Relaxed structures: Hf2Co2Au

In Hf2Co2Au, every Au atom was replaced by Cu, Ag or Pt. Each began in the structure of Hf2Co2Au, and the atoms and the lattice relaxed within its symmetry.

Hf2Co2Au (P4/mbm), relaxed in PBEsol (our DFT code):
{"group": "P4/mbm", "cell": {"a": 6.884, "c": 3.241}, "sites": [["Au", "2b", 0, 0, 0.5], ["Co", "4h", 0.1299, 0.3701, 0.5], ["Hf", "4g", 0.1681, 0.6681, 0]]}

Hf2Co2Au (P4/mbm), relaxed in AM05 (VASP):
{"group": "P4/mbm", "cell": {"a": 6.872, "c": 3.221}, "sites": [["Au", "2b", 0, 0, 0.5], ["Co", "4h", 0.1301, 0.3699, 0.5], ["Hf", "4g", 0.1679, 0.6679, 0]]}

Hf2Co2Au (P4/mbm), relaxed in HSE06 (our DFT code):
{"group": "P4/mbm", "cell": {"a": 7.118, "c": 3.091}, "sites": [["Au", "2b", 0, 0, 0.5], ["Co", "4h", 0.1325, 0.3675, 0.5], ["Hf", "4g", 0.1635, 0.6635, 0]]}

Hf2Co2Cu (P4/mbm), relaxed in PBEsol (our DFT code):
{"group": "P4/mbm", "cell": {"a": 6.661, "c": 3.317}, "sites": [["Co", "4h", 0.131, 0.369, 0.5], ["Cu", "2b", 0, 0, 0.5], ["Hf", "4g", 0.1713, 0.6713, 0]]}

Hf2Co2Cu (P4/mbm), relaxed in AM05 (VASP):
{"group": "P4/mbm", "cell": {"a": 6.665, "c": 3.289}, "sites": [["Co", "4h", 0.1314, 0.3686, 0.5], ["Cu", "2b", 0, 0, 0.5], ["Hf", "4g", 0.1707, 0.6707, 0]]}

Hf2Co2Cu (P4/mbm), relaxed in HSE06 (our DFT code) (doubtful: it relaxed to a cell whose proportions differ from the given one's by over 8%):
{"group": "P4/mbm", "cell": {"a": 7.05, "c": 3.065}, "sites": [["Co", "4h", 0.1345, 0.3655, 0.5], ["Cu", "2b", 0, 0, 0.5], ["Hf", "4g", 0.1635, 0.6635, 0]]}

Hf2Co2Ag (P4/mbm), relaxed in PBEsol (our DFT code):
{"group": "P4/mbm", "cell": {"a": 7.031, "c": 3.133}, "sites": [["Ag", "2b", 0, 0, 0.5], ["Co", "4h", 0.1326, 0.3674, 0.5], ["Hf", "4g", 0.1631, 0.6631, 0]]}

Hf2Co2Ag (P4/mbm), relaxed in AM05 (VASP):
{"group": "P4/mbm", "cell": {"a": 7.015, "c": 3.122}, "sites": [["Ag", "2b", 0, 0, 0.5], ["Co", "4h", 0.1327, 0.3673, 0.5], ["Hf", "4g", 0.163, 0.663, 0]]}

Hf2Co2Ag (P4/mbm), relaxed in HSE06 (our DFT code):
{"group": "P4/mbm", "cell": {"a": 7.2, "c": 3.067}, "sites": [["Ag", "2b", 0, 0, 0.5], ["Co", "4h", 0.1336, 0.3664, 0.5], ["Hf", "4g", 0.1604, 0.6604, 0]]}

Hf2Co2Pt (P4/mbm), spin-polarized, relaxed in PBEsol (our DFT code):
{"group": "P4/mbm", "cell": {"a": 6.657, "c": 3.388}, "sites": [["Co", "4h", 0.1216, 0.3784, 0.5], ["Hf", "4g", 0.1788, 0.6788, 0], ["Pt", "2b", 0, 0, 0.5]]}

Hf2Co2Pt (P4/mbm), spin-polarized, relaxed in AM05 (VASP):
{"group": "P4/mbm", "cell": {"a": 6.64, "c": 3.371}, "sites": [["Co", "4h", 0.122, 0.378, 0.5], ["Hf", "4g", 0.1785, 0.6785, 0], ["Pt", "2b", 0, 0, 0.5]]}

Hf2Co2Pt (P4/mbm), spin-polarized, relaxed in HSE06 (our DFT code):
{"group": "P4/mbm", "cell": {"a": 6.936, "c": 3.291}, "sites": [["Co", "4h", 0.1184, 0.3816, 0.5], ["Hf", "4g", 0.1819, 0.6819, 0], ["Pt", "2b", 0, 0, 0.5]]}

Hf2Co2Cu (P4/mbm), held on the lattice of Hf2Co2Au, relaxed in r2SCAN (our DFT code):
{"group": "P4/mbm", "cell": {"a": 7.01, "c": 3.178}, "sites": [["Co", "4h", 0.1337, 0.3663, 0.5], ["Cu", "2b", 0, 0, 0.5], ["Hf", "4g", 0.1658, 0.6658, 0]]}

Hf2Co2Cu (P4/mbm), held on the lattice of Hf2Co2Au, relaxed in PBEsol (our DFT code):
{"group": "P4/mbm", "cell": {"a": 6.884, "c": 3.241}, "sites": [["Co", "4h", 0.132, 0.368, 0.5], ["Cu", "2b", 0, 0, 0.5], ["Hf", "4g", 0.1683, 0.6683, 0]]}

Hf2Co2Cu (P4/mbm), held on the lattice of Hf2Co2Au, relaxed in AM05 (VASP):
{"group": "P4/mbm", "cell": {"a": 6.869, "c": 3.223}, "sites": [["Co", "4h", 0.1322, 0.3678, 0.5], ["Cu", "2b", 0, 0, 0.5], ["Hf", "4g", 0.168, 0.668, 0]]}

Hf2Co2Cu (P4/mbm), held on the lattice of Hf2Co2Au, relaxed in HSE06 (our DFT code):
{"group": "P4/mbm", "cell": {"a": 7.116, "c": 3.093}, "sites": [["Co", "4h", 0.1343, 0.3657, 0.5], ["Cu", "2b", 0, 0, 0.5], ["Hf", "4g", 0.1629, 0.6629, 0]]}
